Orthorhombic BaInSb from first principles

The starting structure is a calculated one from the Alexandria database (agm005658199).

Method
r2SCAN: meta-GGA DFT (our DFT code), gave the structure
PBEsol: plane-wave DFT (our DFT code), relaxed for itself
PET-OMAD-S: machine-learned potential, relaxed for itself

Computing times, on virtual CPUs of a shared AMD EPYC server
Method | k-points | One run
r2SCAN (our DFT code) | 3×5×3 | 66 s on 1 CPU
r2SCAN (VASP) | 3×5×3 | not given
PBEsol (our DFT code) | 3×5×3 | 41 s on 1 CPU
mBEEF (VASP) | 3×5×3 | not given
r2SCAN+D3(BJ)-ATM (our DFT code) | 3×5×3 | 38 s on 1 CPU
HSEsol (VASP) | 2×3×2 | not given
HSE06 (VASP) | 2×3×2 | not given
PET-OMAD-S | n/a | under 1 s on 1 CPU
One run is the wall time to compute the 12-atom cell from scratch, at fixed geometry with those k-points, plus any analysis of its bands, orbitals and charges, which differs between methods. Semilocal runs correct the energies, forces and stresses of HSEsol (VASP) and HSE06 (VASP) for a coarse k-mesh, and a single run's time leaves them out.

Structure
The crystal is orthorhombic (Pnma). Its primitive cell in extended XYZ format, in Å:
12
Lattice="8.4537 0 0 0 5.232 0 0 0 10.0708" pbc="T T T"
In 8.368 1.308 4.336
In 0.086 3.924 5.735
In 4.313 3.924 9.371
In 4.141 1.308 0.7
Sb 5.548 1.308 3.257
Sb 2.906 3.924 6.814
Sb 7.133 3.924 8.292
Sb 1.321 1.308 1.779
Ba 5.353 1.308 6.707
Ba 3.101 3.924 3.364
Ba 7.328 3.924 1.671
Ba 1.126 1.308 8.399

Properties
Property | r2SCAN | PBEsol | PET-OMAD-S
Formation energy (eV/atom) | −0.918 | −0.738 | −0.731
Volume per atom (Å³) | 37.12 | 35.30 | 35.37
Bulk modulus (GPa) | n/a | 30 | 32
Shear modulus (GPa) | n/a | 15 | 17
Debye temperature from elasticity (K) | n/a | 163 | 172
Highest TO phonon at Γ (cm⁻¹) | n/a | 152 | 154

It has no band gap in r2SCAN. It has none in HSEsol or HSE06 either. The hybrid HSE06 in our DFT code has no result, as its electronic state failed the program's own checks.

Stability
At 0 K, PBEsol finds no imaginary vibration at the zone centre.